Relaxed structures: Ti2TaAl5

One point defect at a time was put into Ti2TaAl5: Al vacancy (next to 8 Al and 4 Ti); Ta vacancy; Al-on-Ta antisite. The perfect cell has 32 atoms. Its lattice was held, and the atoms relaxed.

A neutral Al vacancy (next to 8 Al and 4 Ti) in Ti2TaAl5 (P4/mmm), 32-atom cell, relaxed in PBEsol (GPAW):
{"group": "I4/mmm", "cell": {"a": 7.823, "c": 16.517}, "sites": [["Al", "2b", 0, 0, 0.5], ["Al", "4c", 0, 0.5, 0], ["Al", "16n", 0, 0.2471, 0.1235], ["Al", "16n", 0, 0.2499, 0.3743], ["Ta", "8f", 0.25, 0.25, 0.25], ["Ti", "4d", 0, 0.5, 0.25], ["Ti", "4e", 0, 0, 0.2495], ["Ti", "8h", 0.2464, 0.2464, 0.5]]}

A neutral Ta vacancy in Ti2TaAl5 (P4/mmm), 32-atom cell, relaxed in PBEsol (GPAW):
{"group": "I4/mmm", "cell": {"a": 7.823, "c": 16.517}, "sites": [["Al", "8f", 0.25, 0.25, 0.25], ["Al", "16n", 0, 0.246, 0.3763], ["Al", "16n", 0, 0.2522, 0.1238], ["Ta", "2a", 0, 0, 0], ["Ta", "4c", 0, 0.5, 0], ["Ti", "4d", 0, 0.5, 0.25], ["Ti", "4e", 0, 0, 0.2482], ["Ti", "8h", 0.2452, 0.2452, 0.5]]}

A neutral Al-on-Ta antisite in Ti2TaAl5 (P4/mmm), 32-atom cell, relaxed in PBEsol (GPAW):
{"group": "I4/mmm", "cell": {"a": 7.823, "c": 16.517}, "sites": [["Al", "2b", 0, 0, 0.5], ["Al", "8f", 0.25, 0.25, 0.25], ["Al", "16n", 0, 0.2469, 0.3741], ["Al", "16n", 0, 0.252, 0.1229], ["Ta", "2a", 0, 0, 0], ["Ta", "4c", 0, 0.5, 0], ["Ti", "4d", 0, 0.5, 0.25], ["Ti", "4e", 0, 0, 0.2458], ["Ti", "8h", 0.2417, 0.2417, 0.5]]}
